Relaxed structures: In2GaN3

Hydrostatic pressure was applied to In2GaN3. The atoms and the lattice relaxed at each pressure.

In2GaN3 (P-3m1), at 5 GPa, relaxed in r2SCAN (VASP):
{"group": "P-3m1", "cell": {"a": 3.17, "c": 7.798}, "sites": [["Ga", "1a", 0, 0, 0], ["In", "2d", "1/3", "2/3", 0.6744], ["N", "1b", 0, 0, 0.5], ["N", "2d", "1/3", "2/3", 0.148]]}

In2GaN3 (P-3m1), at 5 GPa, relaxed in PBEsol (VASP):
{"group": "P-3m1", "cell": {"a": 3.163, "c": 7.78}, "sites": [["Ga", "1a", 0, 0, 0], ["In", "2d", "1/3", "2/3", 0.6743], ["N", "1b", 0, 0, 0.5], ["N", "2d", "1/3", "2/3", 0.1476]]}

In2GaN3 (P-3m1), at 10 GPa, relaxed in r2SCAN (VASP):
{"group": "P-3m1", "cell": {"a": 3.147, "c": 7.744}, "sites": [["Ga", "1a", 0, 0, 0], ["In", "2d", "1/3", "2/3", 0.6745], ["N", "1b", 0, 0, 0.5], ["N", "2d", "1/3", "2/3", 0.1477]]}

In2GaN3 (P-3m1), at 10 GPa, relaxed in PBEsol (VASP):
{"group": "P-3m1", "cell": {"a": 3.139, "c": 7.724}, "sites": [["Ga", "1a", 0, 0, 0], ["In", "2d", "1/3", "2/3", 0.6745], ["N", "1b", 0, 0, 0.5], ["N", "2d", "1/3", "2/3", 0.1474]]}

In2GaN3 (P-3m1), at 15 GPa, relaxed in r2SCAN (VASP):
{"group": "P-3m1", "cell": {"a": 3.127, "c": 7.694}, "sites": [["Ga", "1a", 0, 0, 0], ["In", "2d", "1/3", "2/3", 0.6746], ["N", "1b", 0, 0, 0.5], ["N", "2d", "1/3", "2/3", 0.1475]]}

In2GaN3 (P-3m1), at 15 GPa, relaxed in PBEsol (VASP):
{"group": "P-3m1", "cell": {"a": 3.118, "c": 7.673}, "sites": [["Ga", "1a", 0, 0, 0], ["In", "2d", "1/3", "2/3", 0.6746], ["N", "1b", 0, 0, 0.5], ["N", "2d", "1/3", "2/3", 0.1472]]}

In2GaN3 (P-3m1), at 20 GPa, relaxed in r2SCAN (VASP):
{"group": "P-3m1", "cell": {"a": 3.108, "c": 7.648}, "sites": [["Ga", "1a", 0, 0, 0], ["In", "2d", "1/3", "2/3", 0.6747], ["N", "1b", 0, 0, 0.5], ["N", "2d", "1/3", "2/3", 0.1474]]}

In2GaN3 (P-3m1), at 20 GPa, relaxed in PBEsol (VASP):
{"group": "P-3m1", "cell": {"a": 3.099, "c": 7.628}, "sites": [["Ga", "1a", 0, 0, 0], ["In", "2d", "1/3", "2/3", 0.6747], ["N", "1b", 0, 0, 0.5], ["N", "2d", "1/3", "2/3", 0.147]]}
